Orthorhombic Ti2RhAl5 from first principles

Ti2RhAl5 was derived from Ti2PtAl5 (Cmmm; itself made from TiAl3 by substitution) by replacing Pt by Rh.

The geometry is from r2SCAN (our DFT code, 500 eV cutoff) under symmetry constraints. Values from PBEsol (our DFT code) follow a separate relaxation.

Computing times, on virtual CPUs of a shared AMD EPYC server
Method | k-points | One run
r2SCAN (our DFT code) | 7×7×9 | 36 s on 1 CPU
PBEsol (our DFT code) | 7×7×9 | 28 s on 1 CPU
mBEEF (VASP) | 7×7×9 | not given
MS2 (VASP) | 7×7×9 | not given
HSE06 (our DFT code) | 6×6×7 | 36 s on 4 CPUs
One run is the wall time to compute the 8-atom cell from scratch, at fixed geometry with those k-points, plus any analysis of its bands, orbitals and charges, which differs between methods.

The resistivity is only the part that phonons cause in a perfect, ordered crystal, by the Boltzmann equation with harmonic phonons and no thermal expansion. In tests, half of 74 compounds measured 1.1 to 2 times r2SCAN's value, or 1.2 to 2.1 times PBEsol's, in part from their defects. A quarter measured more, carbides often several times as much, and a few about a third less than was computed. The mean over directions is the inverse of the mean conductivity, and is near a polycrystal's value.

data_Ti2RhAl5
_symmetry_space_group_name_H-M 'Cmmm'
_symmetry_Int_Tables_number 65
_cell_length_a 7.711
_cell_length_b 7.981
_cell_length_c 3.913
_cell_angle_alpha 90
_cell_angle_beta 90
_cell_angle_gamma 90
loop_
_atom_site_label
_atom_site_fract_x
_atom_site_fract_y
_atom_site_fract_z
Al1 0.25 0.25 0.5
Al2 0.2275 0 0
Al3 0 0.5 0.5
Ti1 0 0.267 0
Rh1 0 0 0.5

Formation energy (eV/atom): r2SCAN gives −0.616, PBEsol gives −0.575
Volume per atom (Å³): r2SCAN gives 15.05, PBEsol gives 14.91
Resistivity from phonons at 300 K (mean over directions), in μΩ cm: r2SCAN gives 22.3, PBEsol gives 22.5
Bulk modulus (GPa): PBEsol gives 133

It has no band gap in r2SCAN. It has none in HSE06 either.

At 0 K, r2SCAN finds no imaginary vibration in a supercell of 96 atoms.